Relaxed structures from a DFT study of Pb on Si's site in Si2ON2 (Cmc21)

They can include metastable forms and reference structures, such as a clean host or a free molecule. Learned potentials proposed many of the starting structures, and made any amorphous part.

A periodic cell (N64O32PbSi63), relaxed in r2SCAN:
160
Lattice="-8.8846 0 9.712 8.8846 0 9.712 -8.8846 11.0019 0" pbc="T T T"
N -6.299 7.468 0.729
Si -2.979 1.939 2.449
Si -1.575 4.664 2.411
Si -5.992 7.386 2.422
Si -7.324 10.111 2.467
O -4.423 7.081 2.706
O -8.915 9.899 2.758
N 1.976 0.663 3.142
N -2.002 0.706 3.164
N -2.525 3.444 3.167
N -6.942 6.164 3.169
N -6.389 8.881 3.201
Si -1.584 0.843 4.828
Si 1.573 0.813 4.819
Si -6.003 3.587 4.799
Si -2.869 3.599 4.845
Si -7.312 6.31 4.845
Si -1.562 6.34 4.842
Si -11.757 9.088 4.847
Si -6.008 9.052 4.862
O -0.001 1.143 5.042
O -4.441 3.94 5.079
O -8.878 6.653 5.098
O -4.442 9.399 5.113
N -6.328 2.059 5.511
N -2.48 2.094 5.599
N 2.489 2.052 5.591
N -6.952 4.793 5.592
N -1.94 4.835 5.598
N -6.375 7.539 5.605
N -2.49 7.577 5.605
N -10.843 10.34 5.599
N -6.949 10.303 5.587
Si -5.964 1.937 7.178
Si -2.835 1.937 7.271
Si 2.848 1.904 7.264
Si -7.32 4.644 7.268
Si -1.564 4.688 7.269
Si 1.568 4.663 7.262
Si -11.747 7.427 7.276
Si -6.014 7.399 7.277
Si -2.868 7.424 7.277
Si -10.464 10.179 7.271
Si -7.323 10.156 7.261
Si -1.588 10.185 7.292
O -4.41 1.621 7.498
O 4.422 1.592 7.5
O -8.894 4.317 7.523
O 0 4.354 7.51
O -4.439 7.087 7.527
O -8.895 9.832 7.503
N -6.94 0.662 7.718
N -1.931 0.688 8.033
N 1.926 0.664 8.019
N -6.379 3.401 8.025
N -2.457 3.435 8.032
N 2.465 3.406 8.016
N -10.823 6.185 8.034
N -6.95 6.158 8.021
N -1.932 6.192 8.033
N 1.952 6.163 8.015
N -11.391 8.94 8.031
N -6.391 8.917 8.015
N -2.506 8.935 8.036
Si -1.582 0.84 9.711
Si 1.565 0.817 9.694
Pb -7.498 0.911 9.672
Si -5.915 3.644 9.688
Si -2.823 3.615 9.7
Si 2.82 3.579 9.688
Si 5.903 3.617 9.702
Si -10.473 6.322 9.71
Si -7.324 6.314 9.694
Si 1.572 6.305 9.688
Si -1.547 6.35 9.704
Si -14.904 8.994 9.687
Si -11.769 9.087 9.703
Si -6.023 9.069 9.688
Si -2.88 9.075 9.707
Si 7.076 0.896 9.75
O -4.367 4.087 9.865
O 4.355 4.065 9.899
O 0.019 6.723 9.933
O -13.348 9.412 9.924
O -4.452 9.407 9.943
O -0.005 1.161 9.96
O -8.896 6.632 9.96
O -9.308 1.612 10.206
N 2.522 2.05 10.442
N -6.93 4.813 10.447
N 1.84 4.778 10.436
N -6.383 7.552 10.43
N -6.96 10.303 10.437
N -2.518 2.088 10.467
N 6.027 2.063 10.451
N -6.098 2.177 10.528
N -10.861 4.805 10.457
N -1.875 4.832 10.463
N -11.394 7.575 10.461
N -2.495 7.575 10.462
N -15.928 10.063 10.516
N -10.848 10.332 10.463
N -1.965 10.334 10.463
Si 2.827 1.913 12.131
Si -7.308 4.65 12.121
Si -1.566 4.691 12.147
Si 1.542 4.668 12.122
Si -11.745 7.426 12.14
Si -6.012 7.398 12.101
Si -2.872 7.429 12.134
Si -7.327 10.149 12.11
Si -10.453 10.172 12.132
Si -1.596 10.2 12.145
Si -5.927 1.934 12.191
Si -2.837 1.933 12.157
O -8.885 4.33 12.357
O -0.012 4.343 12.438
O -4.441 7.073 12.363
O -8.892 9.788 12.353
O -4.379 1.582 12.528
O 4.367 1.586 12.525
N 1.878 0.673 12.848
N 2.486 3.441 12.849
N -6.367 8.915 12.838
N -1.883 0.695 12.885
N -6.374 3.434 12.912
N -2.5 3.455 12.893
N -10.802 6.188 12.878
N -6.948 6.169 12.866
N -1.938 6.2 12.894
N -11.393 8.945 12.892
N -2.517 8.943 12.883
Si 1.572 0.811 14.535
Si -7.31 6.314 14.54
Si -6.004 9.043 14.507
Si -1.552 0.836 14.569
Si -6.014 3.573 14.576
Si -2.87 3.589 14.568
Si -1.568 6.336 14.568
Si -11.753 9.088 14.568
O 0.015 1.165 14.84
O -4.443 3.899 14.834
O -8.874 6.662 14.804
O -4.448 9.4 14.796
N -6.987 10.251 15.213
N -2.486 2.078 15.316
N -6.95 4.81 15.307
N -1.947 4.829 15.325
N -6.361 7.54 15.283
N -2.488 7.583 15.317
N -10.829 10.333 15.325
Si -7.323 10.107 16.885
Si -2.894 1.934 16.979
Si -1.582 4.667 17.001
Si -6.004 7.395 16.961
O -4.433 7.086 17.222
O -8.894 9.859 17.238
N -6.4 8.9 17.714
N -1.989 0.688 17.763
N -2.539 3.44 17.752

A periodic cell (N64O32PbSi63, charge -2), relaxed in r2SCAN:
160
Lattice="-8.8846 0 9.712 8.8846 0 9.712 -8.8846 11.0019 0" pbc="T T T"
N -6.331 7.52 0.743
O -1.126 1.688 1.428
Si -2.802 1.924 2.342
Si -1.573 4.657 2.414
Si -6.023 7.434 2.428
Si -7.346 10.167 2.412
O -4.448 7.132 2.731
O -8.937 9.926 2.743
N 1.956 0.682 3.17
N -2.453 3.42 3.183
N -6.954 6.191 3.18
N -6.428 8.922 3.208
N -2.204 0.578 3.322
Si 1.535 0.821 4.825
Si -5.988 3.596 4.822
Si -2.857 3.574 4.839
Si -1.642 0.807 4.882
Si -7.311 6.327 4.859
Si -1.576 6.336 4.858
Si -11.76 9.086 4.877
Si -6.028 9.082 4.862
O -0.045 1.113 5.051
O -4.422 3.96 5.069
O -8.883 6.659 5.116
O -4.449 9.412 5.114
N -6.31 2.081 5.55
N 2.436 2.068 5.612
N -6.94 4.814 5.608
N -1.951 4.834 5.617
N -6.382 7.565 5.618
N -2.492 7.586 5.63
N -6.961 10.322 5.617
N -2.467 2.103 5.651
N -10.853 10.309 5.678
Si -5.964 1.921 7.241
Si 2.829 1.918 7.275
Si -2.821 1.955 7.312
Si -7.316 4.652 7.284
Si -1.57 4.696 7.285
Si 1.57 4.682 7.274
Si -11.76 7.43 7.307
Si -6.026 7.421 7.29
Si -2.868 7.445 7.303
Si -10.469 10.173 7.331
Si -7.332 10.179 7.287
Si -1.566 10.23 7.359
O 4.407 1.588 7.457
O -4.386 1.693 7.542
O -8.903 4.335 7.529
O 0 4.383 7.512
O -4.446 7.122 7.545
O -8.895 9.837 7.563
N -6.828 0.643 7.802
N -6.379 3.428 8.036
N 2.446 3.416 8.033
N -6.966 6.182 8.032
N 1.948 6.175 8.039
N -6.404 8.935 8.034
N -1.929 0.691 8.078
N 1.917 0.683 8.052
N -2.421 3.441 8.077
N -10.831 6.193 8.059
N -1.951 6.196 8.055
N -11.396 8.933 8.078
N -2.496 8.954 8.067
Si 1.578 0.853 9.732
Pb -7.969 1.107 9.651
Si -5.931 3.596 9.714
Si -2.829 3.613 9.731
Si 2.792 3.631 9.706
Si 5.78 3.643 9.687
Si -10.496 6.305 9.74
Si -7.335 6.312 9.71
Si 1.559 6.345 9.711
Si -1.56 6.353 9.726
Si -14.952 9.094 9.716
Si -11.79 9.085 9.745
Si -6.049 9.078 9.707
Si -2.897 9.075 9.736
Si -1.578 0.842 9.752
Si 6.923 0.97 9.893
O -4.373 4.066 9.881
O 4.282 4.265 9.857
O -0.002 6.751 9.931
O -0.001 1.17 10.001
O -8.914 6.605 9.978
O -13.358 9.413 9.959
O -4.477 9.369 9.95
N 5.628 2.061 10.29
N -6.177 2.147 10.506
N -2.512 2.091 10.503
N 2.521 2.099 10.468
N -10.904 4.784 10.466
N -6.91 4.827 10.458
N -1.878 4.834 10.494
N 1.782 4.805 10.457
N -11.399 7.572 10.496
N -6.424 7.569 10.452
N -2.509 7.569 10.483
N -15.933 10.191 10.493
N -10.845 10.33 10.498
N -6.948 10.333 10.465
N -2.055 10.344 10.51
Si -5.971 1.925 12.141
Si -7.29 4.662 12.126
Si 1.533 4.682 12.149
Si -6.021 7.412 12.116
Si -7.297 10.19 12.144
Si -2.868 1.928 12.184
Si 2.922 1.95 12.153
Si -1.574 4.682 12.178
Si -11.762 7.431 12.173
Si -2.876 7.42 12.157
Si -10.444 10.182 12.166
Si -1.63 10.213 12.188
O -8.873 4.394 12.348
O -4.451 7.067 12.356
O -8.87 9.842 12.386
O -4.412 1.582 12.518
O 4.459 1.696 12.525
O -0.02 4.348 12.489
N -1.906 0.696 12.923
N 1.95 0.703 12.875
N -6.379 3.438 12.918
N -2.515 3.45 12.921
N 2.492 3.468 12.871
N -10.83 6.18 12.899
N -6.94 6.181 12.885
N -1.952 6.187 12.919
N -11.367 8.945 12.931
N -6.361 8.927 12.859
N -2.501 8.902 12.924
Si -6.015 9.054 14.537
Si -1.54 0.847 14.603
Si 1.61 0.83 14.566
Si -6.031 3.567 14.579
Si -2.877 3.585 14.598
Si -7.311 6.323 14.554
Si -1.574 6.343 14.589
Si -11.75 9.107 14.605
O 0.034 1.175 14.829
O -8.883 6.66 14.806
O -4.452 9.389 14.823
O -4.454 3.872 14.859
N -6.995 10.258 15.23
N -6.945 4.822 15.319
N -1.954 4.836 15.339
N -6.372 7.547 15.307
N -2.465 2.088 15.356
N -2.495 7.577 15.351
N -10.837 10.356 15.381
Si -7.28 10.172 16.937
Si -2.9 1.946 17.021
Si -1.596 4.679 17.016
Si -6.014 7.418 16.992
O -4.443 7.082 17.234
O -8.875 9.906 17.255
N -2.589 3.483 17.745
N -6.401 8.909 17.733
N -1.983 0.734 17.852

A periodic cell (N64O32PbSi63, charge -3, atomic moments summing to 0.6 μB), relaxed in r2SCAN:
160
Lattice="-8.8846 0 9.712 8.8846 0 9.712 -8.8846 11.0019 0" pbc="T T T"
N -6.387 7.589 0.733
O -1.07 1.082 1.795
Si -2.738 1.793 2.382
Si -1.557 4.609 2.41
Si -6.048 7.481 2.41
Si -7.38 10.234 2.373
Si -10.457 10.326 2.441
O -4.479 7.115 2.702
O -8.916 9.899 2.84
N 1.948 0.731 3.162
N -2.361 3.321 3.188
N -6.971 6.224 3.166
N -6.413 8.98 3.171
N -2.466 0.434 3.475
Si 1.493 0.846 4.803
Si -2.828 3.512 4.828
Si -5.971 3.612 4.807
Si -7.324 6.346 4.842
Si -1.59 6.287 4.845
Si -11.736 9.065 4.833
Si -6.052 9.114 4.832
Si -1.7 0.738 4.92
Si -2.887 9.055 4.865
O -0.1 1.106 5
O -4.391 3.939 5.014
O -8.901 6.628 5.109
O -4.463 9.393 5.099
N -6.318 2.107 5.545
N 2.386 2.096 5.611
N -6.904 4.844 5.595
N -1.929 4.777 5.605
N -2.53 7.523 5.598
N -6.422 7.601 5.599
N -6.979 10.352 5.607
N -2.497 2.057 5.684
N -10.831 10.239 5.719
Si -6.004 1.932 7.247
Si -2.868 1.899 7.331
Si 2.801 1.946 7.267
Si -1.575 4.638 7.277
Si -7.288 4.676 7.271
Si 1.564 4.716 7.272
Si -11.78 7.399 7.293
Si -6.048 7.44 7.266
Si -2.898 7.375 7.274
Si -1.607 10.149 7.311
Si -7.344 10.195 7.277
Si -10.477 10.121 7.362
O 4.373 1.625 7.464
O -8.874 4.334 7.498
O 0.002 4.367 7.516
O -4.481 7.076 7.504
O -4.437 1.608 7.551
O -8.894 9.829 7.604
N -7.02 0.748 7.798
N 1.882 0.709 8.039
N -6.316 3.475 8.021
N 2.453 3.457 8.025
N -10.856 6.148 8.046
N -1.981 6.131 8.037
N -6.987 6.209 8.021
N 1.917 6.221 8.029
N -2.52 8.865 8.031
N -6.409 8.952 8.017
N -1.968 0.64 8.094
N 6.812 0.608 8.064
N -2.428 3.384 8.075
N -11.404 8.882 8.096
Pb -8.104 1.566 9.571
Si 1.542 0.858 9.718
Si -5.87 3.627 9.716
Si -2.821 3.583 9.731
Si 2.819 3.63 9.694
Si 5.895 3.562 9.677
Si -10.501 6.282 9.723
Si -7.337 6.325 9.703
Si -1.583 6.296 9.71
Si 1.549 6.379 9.705
Si -2.921 8.985 9.707
Si -6.063 9.086 9.693
Si -15.019 9.19 9.728
Si -1.613 0.802 9.76
Si -11.832 9.053 9.75
Si 7.166 0.767 9.861
O 4.363 4.093 9.877
O -4.328 4.15 9.852
O -0.03 6.716 9.923
O -4.491 9.357 9.913
O -0.038 1.152 10.002
O -8.922 6.608 9.965
O -13.39 9.423 9.97
N 6.029 2.022 10.325
N 2.477 2.11 10.445
N 1.858 4.847 10.448
N -16.009 10.316 10.449
N -2.553 2.05 10.505
N -6.012 2.169 10.503
N -10.863 4.757 10.457
N -6.88 4.848 10.451
N -1.834 4.769 10.481
N -11.434 7.527 10.483
N -2.575 7.47 10.454
N -6.439 7.588 10.455
N -2.054 10.185 10.482
N -10.858 10.282 10.499
N -6.959 10.344 10.454
Si -5.937 1.941 12.138
Si 2.909 1.969 12.12
Si -7.264 4.682 12.119
Si 1.556 4.709 12.133
Si -6.013 7.438 12.119
Si -7.298 10.203 12.138
Si -2.874 1.894 12.194
Si -1.558 4.651 12.169
Si -11.785 7.382 12.158
Si -2.861 7.419 12.153
Si -10.45 10.14 12.162
O -8.847 4.388 12.324
O 4.462 1.753 12.363
O -4.451 7.09 12.376
O -8.868 9.832 12.379
O 0.007 4.343 12.455
O -4.403 1.567 12.602
N -1.909 0.654 12.907
N 1.952 0.722 12.867
N -2.488 3.412 12.917
N -6.358 3.464 12.914
N 2.499 3.485 12.86
N -10.864 6.12 12.888
N -1.967 6.146 12.906
N -6.944 6.207 12.881
N -11.373 8.891 12.909
N -2.429 8.878 12.902
N -6.361 8.953 12.862
Si -6.005 9.085 14.543
Si -1.552 0.797 14.589
Si 1.607 0.85 14.562
Si -2.878 3.543 14.591
Si -6.037 3.584 14.578
Si -7.318 6.35 14.551
Si -1.593 6.311 14.575
O 0.019 1.158 14.803
O -8.904 6.649 14.781
O -4.433 9.367 14.809
O -4.452 3.858 14.857
N -2.492 2.033 15.335
N -1.948 4.793 15.324
N -6.938 4.853 15.319
N -2.517 7.538 15.338
N -6.405 7.586 15.312
N -10.835 10.286 15.325
N -6.96 10.303 15.251
Si -2.911 1.875 17.01
Si -1.581 4.641 16.996
Si -6.039 7.476 16.998
Si -7.34 10.221 16.956
O -4.473 7.096 17.236
O -8.912 9.827 17.187
N -2.533 3.415 17.724
N -6.406 8.98 17.732

A periodic cell (N64O32PbSi63, charge -1, atomic moments summing to 0.8 μB), relaxed in r2SCAN:
160
Lattice="-8.8846 0 9.712 8.8846 0 9.712 -8.8846 11.0019 0" pbc="T T T"
N -6.302 7.465 0.727
O -0.638 1.686 0.857
Si -1.581 4.653 2.417
Si -6.003 7.391 2.416
Si -7.322 10.122 2.423
Si -3.021 1.935 2.462
O -4.431 7.086 2.711
O -8.922 9.912 2.738
N 1.988 0.646 3.152
N -2.057 0.691 3.189
N -2.534 3.438 3.173
N -6.943 6.158 3.169
N -6.41 8.876 3.201
Si -1.589 0.839 4.83
Si 1.576 0.792 4.812
Si -6.003 3.571 4.804
Si -7.307 6.297 4.847
Si -1.559 6.341 4.847
Si -2.866 3.598 4.852
Si -6.019 9.041 4.855
Si -11.757 9.085 4.858
O -0.002 1.117 5.031
O -4.44 3.937 5.078
O -8.875 6.641 5.106
O -4.449 9.386 5.119
N -6.313 2.042 5.507
N 2.484 2.03 5.6
N -2.444 2.108 5.611
N -6.955 4.778 5.593
N -1.946 4.842 5.609
N -6.37 7.524 5.609
N -2.478 7.582 5.617
N -10.853 10.341 5.615
N -6.952 10.287 5.596
Si -5.932 1.905 7.182
Si 2.849 1.883 7.269
Si -2.795 1.951 7.28
Si -7.316 4.616 7.272
Si 1.579 4.645 7.262
Si -1.556 4.695 7.277
Si -11.741 7.421 7.288
Si -6.014 7.383 7.28
Si -2.859 7.434 7.289
Si -7.325 10.142 7.265
Si -10.464 10.176 7.282
Si -1.566 10.207 7.33
O 4.426 1.575 7.5
O -4.362 1.681 7.487
O -8.899 4.309 7.528
O 0.008 4.362 7.502
O -4.432 7.097 7.533
O -8.897 9.818 7.511
N -6.757 0.575 7.713
N 1.931 0.643 8.033
N -1.913 0.687 8.047
N -6.377 3.378 8.017
N 2.454 3.38 8.025
N -6.946 6.138 8.022
N 1.97 6.134 8.02
N -10.815 6.183 8.048
N -1.931 6.195 8.043
N -11.386 8.934 8.042
N -6.406 8.896 8.021
N -2.413 3.436 8.053
N -2.496 8.944 8.051
Pb -7.725 0.994 9.605
Si -1.578 0.836 9.728
Si 1.572 0.804 9.707
Si -5.913 3.582 9.692
Si -2.822 3.612 9.709
Si 2.8 3.578 9.698
Si 5.849 3.619 9.718
Si -10.474 6.306 9.728
Si -7.321 6.276 9.697
Si 1.575 6.304 9.689
Si -1.546 6.35 9.714
Si -14.926 9.021 9.692
Si -6.04 9.044 9.692
Si -11.772 9.078 9.714
Si -2.889 9.075 9.719
Si 7.016 0.936 9.835
O -4.367 4.077 9.845
O 4.316 4.132 9.885
O 0.019 6.726 9.92
O -13.345 9.379 9.921
O -4.47 9.369 9.941
O 0.002 1.148 9.977
O -8.893 6.594 9.968
N 5.841 2.052 10.449
N -6.924 4.779 10.444
N 1.801 4.766 10.437
N -6.392 7.526 10.431
N -6.964 10.286 10.445
N 2.522 2.043 10.455
N -6.094 2.125 10.503
N -2.506 2.09 10.483
N -10.888 4.792 10.469
N -1.88 4.835 10.479
N -11.378 7.571 10.478
N -2.489 7.574 10.473
N -15.905 10.107 10.499
N -10.855 10.331 10.477
N -2.021 10.341 10.486
Si -5.933 1.901 12.149
Si 2.809 1.906 12.15
Si -7.305 4.62 12.116
Si 1.529 4.665 12.127
Si -6.011 7.375 12.098
Si -2.868 7.427 12.145
Si -7.331 10.133 12.12
Si -10.455 10.169 12.146
Si -2.843 1.924 12.17
Si -1.574 4.685 12.161
Si -11.751 7.425 12.153
Si -1.605 10.207 12.151
O -8.89 4.34 12.365
O -4.437 7.06 12.356
O -8.896 9.764 12.355
O -4.38 1.566 12.533
O -0.022 4.34 12.463
O 4.336 1.584 12.594
N -6.365 8.892 12.833
N -1.876 0.692 12.904
N 1.858 0.66 12.857
N -6.38 3.403 12.908
N -2.507 3.449 12.908
N 2.472 3.439 12.852
N -6.938 6.143 12.864
N -10.811 6.182 12.888
N -1.941 6.194 12.908
N -11.393 8.944 12.911
N -2.513 8.935 12.897
Si -7.301 6.287 14.537
Si -6.008 9.015 14.506
Si -1.545 0.835 14.592
Si 1.58 0.787 14.557
Si -6.019 3.541 14.568
Si -2.874 3.581 14.584
Si -1.566 6.332 14.581
Si -11.754 9.094 14.588
O -4.449 3.874 14.843
O -8.866 6.646 14.801
O -4.452 9.38 14.8
O 0.022 1.157 14.865
N -7.011 10.204 15.192
N -2.473 2.08 15.341
N -6.948 4.783 15.305
N -1.958 4.829 15.34
N -6.345 7.506 15.281
N -2.477 7.583 15.331
N -10.84 10.343 15.359
Si -7.281 10.098 16.89
Si -2.887 1.932 17.006
Si -1.589 4.661 17.017
Si -5.995 7.372 16.966
O -4.421 7.06 17.219
O -8.871 9.886 17.237
N -6.405 8.856 17.713
N -1.97 0.712 17.82
N -2.562 3.447 17.771

A periodic cell (N32O16PbSi31, charge -2), relaxed in r2SCAN:
80
Lattice="8.8846 -5.5009 0 -8.8846 -5.5009 0 0 -5.5009 -9.712" pbc="T T T"
Si -2.935 -12.959 -9.69
Si -1.564 -10.244 -9.69
Si -2.858 -7.53 -9.703
O 4.525 -12.461 -9.61
O -4.458 -12.488 -9.522
Si 7.137 -10.298 -9.502
O 0.007 -9.874 -9.476
N 2.636 -14.294 -8.998
N 1.989 -11.638 -9.002
N 2.577 -8.939 -9.008
N 1.817 -6.259 -9.019
N -1.915 -11.767 -8.94
N -2.539 -9.041 -8.937
N 6.128 -9.001 -8.937
N -2.039 -6.345 -8.864
O -0.382 -15.56 -8.702
Si -6.006 -9.055 -7.375
Si 1.525 -6.257 -7.419
Si -1.532 -11.887 -7.27
Si 1.628 -11.802 -7.319
Si 2.839 -9.008 -7.312
Si -2.872 -9.14 -7.244
Si 5.945 -9.113 -7.228
Si -1.546 -6.374 -7.237
O 0.051 -12.169 -7.08
O -4.44 -9.423 -6.994
O 4.383 -9.35 -6.903
O 0.001 -6.652 -6.888
N 2.556 -13.029 -6.56
N -6.949 -10.264 -6.594
N 1.921 -10.276 -6.574
N 2.491 -7.496 -6.584
N -2.426 -13.128 -6.495
N -1.935 -10.388 -6.496
N 6.812 -10.399 -6.477
N -2.445 -7.658 -6.473
Si 1.626 -10.153 -4.875
Si -5.998 -7.419 -4.89
Si 2.908 -7.375 -4.945
Si -1.579 -4.716 -4.856
Si 1.588 -4.65 -4.935
Si -1.526 -10.209 -4.827
Si -2.842 -7.483 -4.821
Si 6.059 -7.439 -4.829
O 4.493 -7.059 -4.66
O -0.003 -4.379 -4.657
O 0.038 -9.846 -4.62
O -4.412 -7.158 -4.593
N 1.977 -11.679 -4.158
N 2.582 -8.886 -4.199
N 2.003 -6.136 -4.156
N 6.423 -8.956 -4.082
N -6.389 -8.919 -4.134
N -1.944 -6.218 -4.071
N -1.91 -11.704 -4.045
N -2.437 -8.98 -4.04
Si 2.915 -9.053 -2.508
Si 1.647 -6.263 -2.494
Si 2.891 -3.519 -2.458
Si -2.831 -9.14 -2.369
Si -1.544 -6.372 -2.415
Si 7.374 -6.371 -2.366
Si -7.263 -6.25 -2.438
Si -2.826 -3.622 -2.419
O 0.059 -6.605 -2.263
O 0.057 -12.188 -2.215
O -4.422 -9.421 -2.208
O 4.482 -9.392 -2.209
N 1.878 -10.199 -1.911
N 2.6 -7.488 -1.752
N -6.321 -7.514 -1.725
N 1.951 -4.76 -1.711
N 6.483 -7.651 -1.641
N -2.435 -7.627 -1.632
N -1.943 -4.883 -1.649
N -1.932 -10.387 -1.549
Pb 0.632 -8.925 -0.483
Si 2.979 -7.352 -0.038
Si 1.609 -4.63 -0.028
Si 2.816 -1.827 -0.006

A periodic cell (N64O32PbSi63, charge -2), relaxed in r2SCAN:
160
Lattice="-8.8846 0 9.712 8.8846 0 9.712 -8.8846 11.0019 0" pbc="T T T"
N -6.305 7.538 0.716
O -0.41 0.861 0.937
Si -7.363 10.227 2.305
Si -1.567 4.667 2.427
Si -6.021 7.488 2.402
Si -2.947 1.919 2.468
O -4.453 7.12 2.717
O -8.918 9.844 2.761
N 1.921 0.724 3.141
N -2.057 0.653 3.215
N -2.479 3.424 3.189
N -6.96 6.236 3.153
N -6.414 8.974 3.17
Si -1.597 0.818 4.849
Si 1.556 0.852 4.796
Si -5.982 3.632 4.817
Si -7.319 6.375 4.825
Si -6.039 9.119 4.815
Si -2.848 3.586 4.86
Si -1.57 6.338 4.859
Si -11.766 9.073 4.863
Si -2.884 9.092 4.88
O -0.024 1.155 5.073
O -4.41 3.972 5.067
O -8.899 6.659 5.092
O -4.456 9.415 5.114
N -6.324 2.126 5.543
N -2.489 2.081 5.619
N 2.468 2.087 5.607
N -1.92 4.824 5.614
N -6.908 4.875 5.576
N -6.407 7.612 5.595
N -2.509 7.568 5.618
N -10.85 10.318 5.628
N -6.947 10.361 5.593
Si -5.985 1.955 7.243
Si -7.256 4.729 7.25
Si -2.852 1.924 7.289
Si 2.85 1.945 7.272
Si -1.552 4.675 7.285
Si 1.587 4.713 7.276
Si -11.772 7.421 7.297
Si -2.883 7.411 7.288
Si -6.037 7.469 7.261
Si -10.474 10.17 7.292
Si -7.334 10.216 7.252
Si -1.573 10.164 7.341
O -4.417 1.617 7.511
O 4.426 1.617 7.535
O -8.852 4.411 7.46
O 0.019 4.375 7.524
O -4.467 7.118 7.513
O -8.896 9.871 7.522
N -7.041 0.818 7.831
N 1.919 0.712 8.037
N -2.431 3.414 8.048
N -6.255 3.54 7.99
N 2.487 3.454 8.031
N -6.967 6.243 8.024
N -1.957 6.169 8.05
N 1.934 6.22 8.025
N -6.435 8.966 8.018
N -1.952 0.673 8.056
N 6.907 0.661 8.136
N -10.853 6.173 8.054
N -11.37 8.919 8.057
N -2.522 8.908 8.059
Pb -8.234 2.143 9.292
Si -1.594 0.83 9.728
Si 1.55 0.867 9.71
Si -2.788 3.601 9.718
Si 2.827 3.619 9.707
Si 5.936 3.583 9.723
Si -5.844 3.681 9.709
Si -10.495 6.314 9.727
Si -7.337 6.349 9.701
Si -1.552 6.327 9.723
Si 1.579 6.376 9.703
Si -2.978 8.986 9.719
Si -11.778 9.08 9.725
Si -6.116 9.095 9.697
Si -14.948 9.154 9.727
Si 7.079 0.722 9.883
O 4.385 4.032 9.915
O -4.301 4.142 9.9
O 0.002 6.742 9.938
O -4.544 9.333 9.906
O -13.327 9.406 9.945
O -0.023 1.197 9.961
O -8.918 6.618 9.952
N -6.214 2.238 10.445
N 1.854 4.829 10.443
N -15.9 10.255 10.433
N 6.118 2.048 10.472
N -2.522 2.075 10.484
N 2.497 2.096 10.465
N -10.865 4.798 10.477
N -1.81 4.793 10.477
N -6.874 4.883 10.45
N -2.57 7.491 10.47
N -11.395 7.567 10.487
N -6.475 7.611 10.472
N -2.203 10.213 10.547
N -10.827 10.319 10.482
N -6.99 10.358 10.467
Si -6.02 1.942 12.068
Si -7.278 4.69 12.119
Si 1.556 4.725 12.131
Si -6.052 7.455 12.133
Si -1.584 10.17 12.147
Si -2.896 1.92 12.165
Si 2.825 1.964 12.155
Si -1.556 4.666 12.171
Si -11.771 7.427 12.16
Si -2.9 7.412 12.158
Si -10.469 10.175 12.158
Si -7.335 10.211 12.153
O -8.868 4.364 12.32
O -4.483 7.104 12.377
O -8.899 9.841 12.398
O -4.45 1.606 12.453
O 4.373 1.633 12.5
O 0.008 4.365 12.477
N -1.948 0.682 12.917
N 1.88 0.73 12.892
N -2.493 3.427 12.917
N -6.379 3.461 12.902
N 2.511 3.503 12.86
N -10.83 6.179 12.901
N -6.97 6.213 12.89
N -1.978 6.167 12.909
N -11.382 8.933 12.92
N -2.499 8.898 12.922
N -6.388 8.971 12.884
Si -1.565 0.828 14.596
Si 1.581 0.86 14.601
Si -6.024 3.587 14.559
Si -2.876 3.568 14.592
Si -7.309 6.349 14.567
Si -1.588 6.33 14.577
Si -6.033 9.106 14.57
O -0.003 1.192 14.834
O -4.446 3.891 14.839
O -8.886 6.671 14.817
O -4.452 9.407 14.817
N -6.934 4.841 15.319
N -1.955 4.819 15.337
N -6.385 7.585 15.311
N -2.509 7.564 15.341
N -6.973 10.324 15.298
N -2.491 2.064 15.363
N -10.842 10.329 15.367
Si -2.871 1.909 17.038
Si -1.568 4.676 17.004
Si -6.025 7.484 16.998
Si -7.319 10.262 17.031
O -4.456 7.098 17.235
O -8.893 9.838 17.244
N -6.363 8.99 17.725
N -2.489 3.429 17.774

A periodic cell (N32O16PbSi31, charge -2), relaxed in r2SCAN:
80
Lattice="8.8846 -5.5009 0 -8.8846 -5.5009 0 0 -5.5009 -9.712" pbc="T T T"
O 4.545 -12.495 -9.703
Si -1.558 -10.228 -9.694
O -4.619 -12.328 -9.58
Si 7.004 -10.064 -9.503
O 0.029 -9.956 -9.448
N -2.01 -11.735 -8.956
N 2.029 -11.723 -9.02
N 2.551 -8.968 -9.027
N -6.1 -8.901 -8.988
N 5.754 -8.95 -9.032
N 1.661 -6.332 -9.022
N 6.889 -11.689 -8.9
N -2.466 -8.96 -8.941
O -0.833 -14.917 -8.455
Si 1.647 -11.874 -7.352
Si -5.92 -9.123 -7.358
Si 1.496 -6.327 -7.372
Si -1.517 -11.877 -7.308
Si -2.821 -9.12 -7.257
Si 2.855 -9.059 -7.333
Si 5.954 -9.069 -7.288
Si -1.614 -6.299 -7.239
O 0.063 -12.179 -7.131
O -4.369 -9.484 -6.949
O 4.383 -9.288 -6.856
O -0.057 -6.566 -6.899
N 2.58 -13.107 -6.596
N -6.898 -10.34 -6.608
N 1.956 -10.344 -6.611
N 2.435 -7.56 -6.593
N -2.419 -13.092 -6.521
N -1.861 -10.354 -6.525
N -2.47 -7.616 -6.501
N 6.701 -10.393 -6.44
Si 2.912 -7.434 -4.955
Si 1.652 -10.21 -4.921
Si -5.994 -7.506 -4.932
Si 6.076 -7.4 -4.854
Si -1.602 -4.696 -4.865
Si 1.578 -4.733 -4.949
Si -1.492 -10.173 -4.848
Si -2.847 -7.451 -4.837
O 4.488 -7.061 -4.697
O -0.003 -4.424 -4.718
O 0.083 -9.841 -4.626
O -4.43 -7.197 -4.593
N 1.924 -11.784 -4.267
N -6.395 -9.004 -4.168
N 2.633 -8.964 -4.228
N 1.953 -6.233 -4.157
N -1.912 -11.65 -4.051
N -2.407 -8.937 -4.064
N 6.508 -8.883 -4.085
N -1.974 -6.184 -4.067
Si 3.036 -9.113 -2.55
Si -7.171 -6.344 -2.559
Si 1.578 -6.406 -2.482
Si 2.854 -3.649 -2.491
Si -2.873 -9.09 -2.404
Si -1.584 -6.364 -2.409
Si 7.408 -6.248 -2.369
Si -2.693 -3.522 -2.421
O -4.446 -9.475 -2.29
O 0.112 -11.953 -2.235
O 4.618 -9.169 -2.222
O -0.007 -6.733 -2.227
N 2.373 -10.479 -1.964
N -6.438 -7.674 -1.752
N -2.575 -7.556 -1.657
N 2.51 -7.639 -1.744
N 1.934 -4.889 -1.727
N -1.888 -4.839 -1.662
N -1.965 -10.287 -1.551
N 6.646 -7.58 -1.622
Pb 0.985 -9.802 -0.293
Si 2.989 -7.452 -0.074
Si 2.725 -1.877 -0.061
Si -3.103 -7.378 -0.008
Si 1.621 -4.72 -0.037
Si -2.791 -1.942 -0.008
